Relaxed structures: Hf3S4Te2

One point defect at a time was put into Hf3S4Te2: S vacancy (site 2 of 2); Te vacancy. The perfect cell has 36 atoms. Its lattice was held, and the atoms relaxed.

Hf3S4Te2 (P-3m1), relaxed in r2SCAN+D3(BJ):
{"group": "P-3m1", "cell": {"a": 3.728, "c": 18.694}, "sites": [["Hf", "1b", 0, 0, 0.5], ["Hf", "2c", 0, 0, 0.1512], ["S", "2d", "1/3", "2/3", 0.5747], ["S", "2d", "1/3", "2/3", 0.9194], ["Te", "2d", "1/3", "2/3", 0.253]]}

A neutral S vacancy (site 2 of 2) in Hf3S4Te2 (P-3m1), 36-atom cell, relaxed in r2SCAN+D3(BJ):
{"group": "P3m1", "cell": {"a": 7.456, "c": 18.694}, "sites": [["Hf", "1a", 0, 0, 0.153], ["Hf", "1a", 0, 0, 0.4976], ["Hf", "1a", 0, 0, 0.8485], ["Hf", "3d", 0, 0.5, 0.8485], ["Hf", "3d", 0.5, 0, 0.1519], ["Hf", "3d", 0.5008, 0.0015, 0.5015], ["S", "1b", "1/3", "2/3", 0.0812], ["S", "1c", "2/3", "1/3", 0.5744], ["S", "1c", "2/3", "1/3", 0.9191], ["S", "3d", 0.1662, 0.3325, 0.5727], ["S", "3d", 0.1667, 0.3334, 0.9191], ["S", "3d", 0.3323, 0.1662, 0.0816], ["S", "3d", 0.3358, 0.1679, 0.4245], ["Te", "1b", "1/3", "2/3", 0.7467], ["Te", "1c", "2/3", "1/3", 0.2535], ["Te", "3d", 0.1675, 0.3349, 0.2541], ["Te", "3d", 0.3331, 0.1666, 0.7467]]}

A neutral S vacancy (site 2 of 2) in Hf3S4Te2 (P-3m1), 36-atom cell, relaxed in rVV10:
{"group": "P3m1", "cell": {"a": 7.537, "c": 18.633}, "sites": [["Hf", "1c", "2/3", "1/3", 0.1524], ["Hf", "1c", "2/3", "1/3", 0.4966], ["Hf", "1c", "2/3", "1/3", 0.849], ["Hf", "3d", 0.1666, 0.3332, 0.8487], ["Hf", "3d", 0.1667, 0.3334, 0.1512], ["Hf", "3d", 0.1721, 0.3441, 0.5026], ["S", "1a", 0, 0, 0.0797], ["S", "1b", "1/3", "2/3", 0.5781], ["S", "1b", "1/3", "2/3", 0.9202], ["S", "3d", 0.0028, 0.5014, 0.4234], ["S", "3d", 0.3298, 0.1649, 0.573], ["S", "3d", 0.3334, 0.1667, 0.9203], ["S", "3d", 0.5005, 0.001, 0.0801], ["Te", "1a", 0, 0, 0.7446], ["Te", "1b", "1/3", "2/3", 0.2552], ["Te", "3d", 0.3317, 0.1658, 0.256], ["Te", "3d", 0.5002, 0.0005, 0.7446]]}

A neutral Te vacancy in Hf3S4Te2 (P-3m1), 36-atom cell, relaxed in r2SCAN+D3(BJ):
{"group": "P3m1", "cell": {"a": 7.456, "c": 18.694}, "sites": [["Hf", "1b", "1/3", "2/3", 0.1532], ["Hf", "1b", "1/3", "2/3", 0.4987], ["Hf", "1b", "1/3", "2/3", 0.849], ["Hf", "3d", 0.3284, 0.1642, 0.1504], ["Hf", "3d", 0.3331, 0.1665, 0.4993], ["Hf", "3d", 0.3333, "1/6", 0.8488], ["S", "1a", 0, 0, 0.5743], ["S", "1a", 0, 0, 0.9194], ["S", "1c", "2/3", "1/3", 0.0839], ["S", "1c", "2/3", "1/3", 0.4249], ["S", "3d", 0.0007, 0.5003, 0.5738], ["S", "3d", 0.1662, 0.3324, 0.4245], ["S", "3d", 0.1682, 0.3364, 0.0812], ["S", "3d", 0.5001, 0.0002, 0.9195], ["Te", "1c", "2/3", "1/3", 0.747], ["Te", "3d", 0.1668, 0.3335, 0.7471], ["Te", "3d", 0.5012, 0.0024, 0.2536]]}

A neutral Te vacancy in Hf3S4Te2 (P-3m1), 36-atom cell, relaxed in rVV10:
{"group": "P3m1", "cell": {"a": 7.537, "c": 18.633}, "sites": [["Hf", "1b", "1/3", "2/3", 0.1531], ["Hf", "1b", "1/3", "2/3", 0.4985], ["Hf", "1b", "1/3", "2/3", 0.8496], ["Hf", "3d", 0.3325, 0.1662, 0.1503], ["Hf", "3d", 0.333, 0.1665, 0.499], ["Hf", "3d", 0.3333, 0.1666, 0.8493], ["S", "1a", 0, 0, 0.5753], ["S", "1a", 0, 0, 0.9209], ["S", "1c", "2/3", "1/3", 0.0824], ["S", "1c", "2/3", "1/3", 0.4234], ["S", "3d", 0.0007, 0.5003, 0.5748], ["S", "3d", 0.1662, 0.3323, 0.4228], ["S", "3d", 0.1671, 0.3342, 0.0807], ["S", "3d", 0.5001, 0.0003, 0.921], ["Te", "1c", "2/3", "1/3", 0.7452], ["Te", "3d", 0.1668, 0.3336, 0.7453], ["Te", "3d", 0.5009, 0.0019, 0.2558]]}
